Relaxed structures: Bi2Sb2STe5

In a sheet of Bi2Sb2STe5, every Bi atom was replaced by Sc, Ga, As or In. Each began in the structure of Bi2Sb2STe5, and the atoms and the in-plane lattice relaxed within its symmetry.

A sheet of Bi2Sb2STe5, relaxed in PBEsol (GPAW):
10
Lattice="0 -7.3009 0 4.2161 0 0 0 0 20.4618" pbc="T T F"
Te 0 -4.907 6.513
Te 2.108 -1.235 6.738
Sb 2.108 -6.058 8.233
Bi 0 -2.56 8.511
Te 0 -7.237 10.196
S 2.108 -3.643 10.281
Sb 0 -4.745 12.049
Bi 2.108 -1.297 12.117
Te 2.108 -5.98 13.706
Te 0 -2.494 13.941

A sheet of Sc2Sb2STe5, relaxed in PBEsol (GPAW):
10
Lattice="0 -7.2801 0 4.0223 0 0 0 0 20.081" pbc="T T F"
Te 0 -4.619 6.5
Te 2.011 -1.291 6.719
Sb 2.011 -6.052 7.971
Sc 0 -2.457 8.535
S 2.011 -3.336 9.953
Te 0 -0.07 10.096
Sc 2.011 -1.454 11.637
Sb 0 -4.819 12.042
Te 2.011 -6.277 13.467
Te 0 -2.385 13.496

A sheet of Ga2Sb2STe5, unstable to distortion according to a learned potential, relaxed in PBEsol (GPAW):
10
Lattice="0 -6.9585 0 4.0173 0 0 0 0 19.9279" pbc="T T F"
Te 0 -4.692 6.511
Te 2.009 -1.417 6.622
Ga 0 -2.473 8.136
Sb 2.009 -5.895 8.183
S 2.009 -3.499 9.702
Te 0 -0.377 10.133
Sb 0 -4.417 11.506
Ga 2.009 -0.873 12.094
Te 2.009 -5.491 13.367
Te 0 -2.179 13.397

A sheet of As2Sb2STe5, relaxed in PBEsol (GPAW):
10
Lattice="0 -6.9975 0 4.0387 0 0 0 0 19.8789" pbc="T T F"
Te 0 -4.599 6.38
Te 2.019 -1.322 6.612
Sb 2.019 -5.754 8.176
As 0 -2.438 8.159
S 2.019 -3.472 9.834
Te 0 -0.17 10.016
Sb 0 -4.513 11.541
As 2.019 -1.132 11.892
Te 2.019 -5.829 13.3
Te 0 -2.26 13.496

A sheet of In2Sb2STe5, relaxed in PBEsol (GPAW):
10
Lattice="0 -7.1691 0 4.1506 0 0 0 0 20.1483" pbc="T T F"
Te 0 -4.738 6.549
Te 2.075 -1.275 6.695
Sb 2.075 -6.003 8.15
In 0 -2.494 8.399
S 2.075 -3.396 10.047
Te 0 -0.112 10.117
Sb 0 -4.675 11.867
In 2.075 -1.303 11.88
Te 2.075 -5.912 13.482
Te 0 -2.351 13.569

A sheet of In2Sb2STe5, held on the lattice of Bi2Sb2STe5, relaxed in PBEsol (GPAW):
10
Lattice="0 -7.3004 0 4.2154 0 0 0 0 20.4618" pbc="T T F"
Te 0 -4.82 6.786
Te 2.108 -1.258 6.896
Sb 2.108 -6.108 8.355
In 0 -2.52 8.561
S 2.108 -3.418 10.21
Te 0 -0.14 10.267
Sb 0 -4.78 11.981
In 2.108 -1.352 12.005
Te 2.108 -6.027 13.567
Te 0 -2.43 13.658
